Relaxed structures: Cu7Ag2

Shear strain was applied to Cu7Ag2 between [0001] and [1-100]. The strain is the decrease of the right angle between them, in hundredths of a radian. Indices refer to the conventional cell of the ordered crystal (P-31m). On the cubic axes of the simpler crystal in which Ag and Cu aren't told apart, [0001] is of the type <111> and [1-100] is of the type <110>. Only the atoms relaxed in the strained cells.

Cu7Ag2 (P-31m), +1.5% shear strain between [0001] and [1-100], relaxed in r2SCAN:
{"group": "P-1", "cell": {"a": 4.58, "b": 4.58, "c": 6.365, "alpha": 90.74, "beta": 90.0, "gamma": 120.0}, "sites": [["Ag", "2i", 0.3333, 0.6667, 0], ["Cu", "1a", 0, 0, 0], ["Cu", "2i", 0.0004, 0.3282, 0.6555], ["Cu", "2i", 0.3266, 0.3261, 0.3439], ["Cu", "2i", 0.3275, 0.0009, 0.6558]]}

Cu7Ag2 (P-31m), +1.5% shear strain between [0001] and [1-100], relaxed in PBEsol:
{"group": "P-1", "cell": {"a": 4.554, "b": 4.554, "c": 6.329, "alpha": 90.74, "beta": 90.0, "gamma": 120.0}, "sites": [["Ag", "2i", 0.3333, 0.6667, 0], ["Cu", "1a", 0, 0, 0], ["Cu", "2i", 0.0004, 0.3285, 0.6561], ["Cu", "2i", 0.327, 0.3266, 0.3433], ["Cu", "2i", 0.3279, 0.0008, 0.6564]]}

Cu7Ag2 (P-31m), +3% shear strain between [0001] and [1-100], relaxed in r2SCAN:
{"group": "P-1", "cell": {"a": 4.58, "b": 4.58, "c": 6.366, "alpha": 91.49, "beta": 90.0, "gamma": 120.0}, "sites": [["Ag", "2i", 0.3333, 0.6667, 0.0001], ["Cu", "1a", 0, 0, 0], ["Cu", "2i", 0.0008, 0.3292, 0.6552], ["Cu", "2i", 0.3261, 0.3251, 0.3437], ["Cu", "2i", 0.3278, 0.0017, 0.6558]]}

Cu7Ag2 (P-31m), +3% shear strain between [0001] and [1-100], relaxed in PBEsol:
{"group": "P-1", "cell": {"a": 4.554, "b": 4.555, "c": 6.329, "alpha": 91.49, "beta": 90.0, "gamma": 120.0}, "sites": [["Ag", "2i", 0.3333, 0.6667, 0], ["Cu", "1a", 0, 0, 0], ["Cu", "2i", 0.0007, 0.3295, 0.6558], ["Cu", "2i", 0.3266, 0.3256, 0.343], ["Cu", "2i", 0.3282, 0.0015, 0.6564]]}

Cu7Ag2 (P-31m), +4.5% shear strain between [0001] and [1-100], relaxed in r2SCAN:
{"group": "P-1", "cell": {"a": 4.58, "b": 4.581, "c": 6.367, "alpha": 92.23, "beta": 90.0, "gamma": 119.99}, "sites": [["Ag", "2i", 0.3332, 0.6667, 0.0001], ["Cu", "1a", 0, 0, 0], ["Cu", "2i", 0.0011, 0.3304, 0.6549], ["Cu", "2i", 0.3257, 0.324, 0.3434], ["Cu", "2i", 0.3281, 0.0025, 0.6557]]}

Cu7Ag2 (P-31m), +4.5% shear strain between [0001] and [1-100], relaxed in PBEsol:
{"group": "P-1", "cell": {"a": 4.554, "b": 4.555, "c": 6.33, "alpha": 92.23, "beta": 90.0, "gamma": 119.99}, "sites": [["Ag", "2i", 0.3332, 0.6667, 0], ["Cu", "1a", 0, 0, 0], ["Cu", "2i", 0.001, 0.3305, 0.6555], ["Cu", "2i", 0.3262, 0.3247, 0.3428], ["Cu", "2i", 0.3285, 0.0023, 0.6563]]}
